Relaxed structures: Mg3Pd2In

Films of Mg3Pd2In with (110) faces were cut to different thicknesses. Each has the bulk's composition, and bare surfaces. Indices refer to the conventional cell of the ordered crystal (P4/mmm). The in-plane lattice was held at the bulk's, and all atoms relaxed.

Mg3Pd2In (P4/mmm), relaxed in r2SCAN:
{"group": "P4/mmm", "cell": {"a": 3.102, "c": 11.19}, "sites": [["In", "1d", 0.5, 0.5, 0.5], ["Mg", "1a", 0, 0, 0], ["Mg", "2g", 0, 0, 0.2916], ["Pd", "2h", 0.5, 0.5, 0.1478]]}

Mg3Pd2In (P4/mmm), relaxed in PBEsol:
{"group": "P4/mmm", "cell": {"a": 3.081, "c": 11.209}, "sites": [["In", "1d", 0.5, 0.5, 0.5], ["Mg", "1a", 0, 0, 0], ["Mg", "2g", 0, 0, 0.2921], ["Pd", "2h", 0.5, 0.5, 0.1478]]}

Mg3Pd2In (P4/mmm), relaxed in r2SCAN+SOC:
{"group": "P4/mmm", "cell": {"a": 3.101, "c": 11.19}, "sites": [["In", "1d", 0.5, 0.5, 0.5], ["Mg", "1a", 0, 0, 0], ["Mg", "2g", 0, 0, 0.2917], ["Pd", "2h", 0.5, 0.5, 0.1478]]}

The (110) surface of Mg3Pd2In (P4/mmm), 4.4 Å film, relaxed in r2SCAN:
12
Lattice="11.1879 0 0 0 4.3878 0 0 0 15.1868" pbc="T T F"
Mg 0 2.194 6.319
Mg 3.24 2.194 6.405
Mg 7.948 2.194 6.405
In 5.594 0 6.494
Pd 1.599 0 6.704
Pd 9.589 0 6.704
Pd 1.599 2.194 8.483
Pd 9.589 2.194 8.483
In 5.594 2.194 8.692
Mg 3.24 0 8.782
Mg 7.948 0 8.782
Mg 0 0 8.867

The (110) surface of Mg3Pd2In (P4/mmm), 4.4 Å film, relaxed in PBEsol:
12
Lattice="11.209 0 0 0 4.357 0 0 0 15.1868" pbc="T T F"
Mg 0 2.178 6.243
Mg 3.188 2.178 6.402
Mg 8.021 2.178 6.402
In 5.604 0 6.531
Pd 1.543 0 6.719
Pd 9.666 0 6.719
Pd 1.543 2.178 8.467
Pd 9.666 2.178 8.467
In 5.604 2.178 8.656
Mg 3.188 0 8.785
Mg 8.021 0 8.785
Mg 0 0 8.944

The (110) surface of Mg3Pd2In (P4/mmm), 4.4 Å film, relaxed in r2SCAN+SOC:
12
Lattice="11.1903 0 0 0 4.3852 0 0 0 15.1868" pbc="T T F"
Mg 0 2.193 6.314
Mg 3.24 2.193 6.407
Mg 7.95 2.193 6.407
In 5.595 0 6.498
Pd 1.596 0 6.706
Pd 9.594 0 6.706
Pd 1.596 2.193 8.481
Pd 9.594 2.193 8.481
In 5.595 2.193 8.688
Mg 3.24 0 8.78
Mg 7.95 0 8.78
Mg 0 0 8.872

The (110) surface of Mg3Pd2In (P4/mmm), 6.6 Å film, relaxed in r2SCAN:
18
Lattice="11.1879 0 0 0 4.3878 0 0 0 17.3736" pbc="T T F"
In 5.594 0 6.21
Mg 0 2.194 6.449
Mg 3.257 2.194 6.402
Mg 7.931 2.194 6.402
Pd 1.664 0 6.687
Pd 9.524 0 6.687
Mg 0 0 8.687
Mg 3.379 0 8.687
Mg 7.809 0 8.687
Pd 1.742 2.194 8.687
In 5.594 2.194 8.687
Pd 9.446 2.194 8.687
Pd 1.664 0 10.687
Pd 9.524 0 10.687
Mg 0 2.194 10.925
Mg 3.257 2.194 10.972
Mg 7.931 2.194 10.972
In 5.594 0 11.164

The (110) surface of Mg3Pd2In (P4/mmm), 6.6 Å film, relaxed in PBEsol:
18
Lattice="11.209 0 0 0 4.357 0 0 0 17.3736" pbc="T T F"
In 5.604 0 6.217
Mg 0 2.178 6.445
Mg 3.249 2.178 6.386
Mg 7.96 2.178 6.386
Pd 1.665 0 6.708
Pd 9.544 0 6.708
Mg 0 0 8.687
Mg 3.397 0 8.687
Mg 7.811 0 8.687
Pd 1.747 2.178 8.687
In 5.604 2.178 8.687
Pd 9.462 2.178 8.687
Pd 1.665 0 10.666
Pd 9.544 0 10.666
Mg 0 2.178 10.929
Mg 3.249 2.178 10.988
Mg 7.96 2.178 10.988
In 5.604 0 11.157

The (110) surface of Mg3Pd2In (P4/mmm), 6.6 Å film, relaxed in r2SCAN+SOC:
18
Lattice="11.1903 0 0 0 4.3852 0 0 0 17.3736" pbc="T T F"
In 5.595 0 6.214
Mg 0 2.193 6.449
Mg 3.261 2.193 6.402
Mg 7.93 2.193 6.402
Pd 1.666 0 6.689
Pd 9.525 0 6.689
Mg 0 0 8.687
Mg 3.384 0 8.687
Mg 7.806 0 8.687
Pd 1.744 2.193 8.687
In 5.595 2.193 8.687
Pd 9.447 2.193 8.687
Pd 1.666 0 10.684
Pd 9.525 0 10.684
Mg 0 2.193 10.924
Mg 3.261 2.193 10.971
Mg 7.93 2.193 10.971
In 5.595 0 11.159

The (110) surface of Mg3Pd2In (P4/mmm), 8.7 Å film, relaxed in r2SCAN:
24
Lattice="11.1879 0 0 0 4.3878 0 0 0 19.5605" pbc="T T F"
In 5.594 0 6.352
Mg 0 2.194 6.448
Mg 3.287 2.194 6.396
Mg 7.901 2.194 6.396
Pd 1.659 0 6.698
Pd 9.529 0 6.698
In 5.594 2.194 8.619
Mg 0 0 8.738
Mg 3.347 0 8.689
Mg 7.841 0 8.689
Pd 1.713 2.194 8.684
Pd 9.475 2.194 8.684
Mg 0 2.194 10.822
Pd 1.713 0 10.877
In 5.594 0 10.942
Pd 9.475 0 10.877
Mg 3.347 2.194 10.871
Mg 7.841 2.194 10.871
Pd 1.659 2.194 12.863
Pd 9.529 2.194 12.863
Mg 0 0 13.112
Mg 3.287 0 13.164
Mg 7.901 0 13.164
In 5.594 2.194 13.209

The (110) surface of Mg3Pd2In (P4/mmm), 8.7 Å film, relaxed in PBEsol:
24
Lattice="11.209 0 0 0 4.357 0 0 0 19.5605" pbc="T T F"
In 5.604 0 6.38
Mg 0 2.178 6.447
Mg 3.273 2.178 6.396
Mg 7.936 2.178 6.396
Pd 1.649 0 6.727
Pd 9.559 0 6.727
In 5.604 2.178 8.63
Mg 3.356 0 8.697
Mg 7.853 0 8.697
Pd 1.715 2.178 8.687
Pd 9.494 2.178 8.687
Mg 0 0 8.756
Mg 0 2.178 10.805
Pd 1.715 0 10.874
In 5.604 0 10.93
Pd 9.494 0 10.874
Mg 3.356 2.178 10.863
Mg 7.853 2.178 10.863
Pd 1.649 2.178 12.833
Pd 9.559 2.178 12.833
Mg 0 0 13.114
Mg 3.273 0 13.164
Mg 7.936 0 13.164
In 5.604 2.178 13.18

The (110) surface of Mg3Pd2In (P4/mmm), 8.7 Å film, relaxed in r2SCAN+SOC:
24
Lattice="11.1903 0 0 0 4.3852 0 0 0 19.5605" pbc="T T F"
In 5.595 0 6.35
Mg 0 2.193 6.449
Mg 3.287 2.193 6.397
Mg 7.904 2.193 6.397
Pd 1.658 0 6.7
Pd 9.532 0 6.7
In 5.595 2.193 8.617
Mg 0 0 8.74
Mg 3.35 0 8.689
Mg 7.84 0 8.689
Pd 1.715 2.193 8.685
Pd 9.475 2.193 8.685
Mg 0 2.193 10.821
Pd 1.715 0 10.876
In 5.595 0 10.944
Pd 9.475 0 10.876
Mg 3.35 2.193 10.871
Mg 7.84 2.193 10.871
Pd 1.658 2.193 12.86
Pd 9.532 2.193 12.86
Mg 0 0 13.112
Mg 3.287 0 13.164
Mg 7.904 0 13.164
In 5.595 2.193 13.211
